Crystal record: Be2SbI (P3m1)

Be2SbI was modelled from Be2AsI (P3m1; itself made from CdTe by substitution) by replacing As by Sb.

Method
The geometry is from PBE+D3(BJ) (VASP, 450 eV cutoff) under symmetry constraints. Single-point runs followed with G0W0@PBE (ABINIT). Values from the machine-learned potential PET-OMat-S+D3(BJ) follow a separate relaxation.

Computing times, on virtual CPUs of a shared server
Method | k-points | One run
PBE+D3(BJ) (VASP) | 8×8×4 | not given
HSE06 (VASP) | 5×5×2 | not given
G0W0@PBE (ABINIT) | 4×4×2 | 5.9 min on 8 CPUs
PET-OMat-S+D3(BJ) | n/a | under 1 s on 1 CPU
One run is the wall time to compute the 4-atom cell from scratch, at fixed geometry with those k-points, plus any analysis of its bands, orbitals and charges, which differs between methods.

The G0W0@PBE gap is rough, as its k-mesh is coarse. Spin-orbit coupling is left out of the properties listed below, though the crystal holds I. The formation energy's elemental references include the I2 molecule.

Structure
The crystal is trigonal (P3m1). Its primitive cell in extended XYZ format, in Å:
4
Lattice="4.0388 0 0 -2.0194 3.4977 0 0 0 6.8168" pbc="T T T"
Be 0 2.332 6.359
Be 2.019 1.166 3.73
Sb 2.019 1.166 6.072
I 0 2.332 2.586

Properties
Property | Method and value
Band gap (eV) | PBE+D3(BJ) gives 0.25, G0W0@PBE gives 1.16
Formation energy (eV/atom) | PBE+D3(BJ) gives 0.111, PET-OMat-S+D3(BJ) gives 0.100
Volume per atom (Å³) | PBE+D3(BJ) gives 24.07, PET-OMat-S+D3(BJ) gives 23.92
Bulk modulus (GPa) | PBE+D3(BJ) gives 28, PET-OMat-S+D3(BJ) gives 30
Shear modulus (GPa) | PBE+D3(BJ) gives 21, PET-OMat-S+D3(BJ) gives 20

The PBE+D3(BJ) gap is so narrow that the bands may be crossed or inverted.

Stability
At 0 K, PBE+D3(BJ) finds no imaginary vibration at the zone centre. In PBE+D3(BJ) it is unstable against its elements.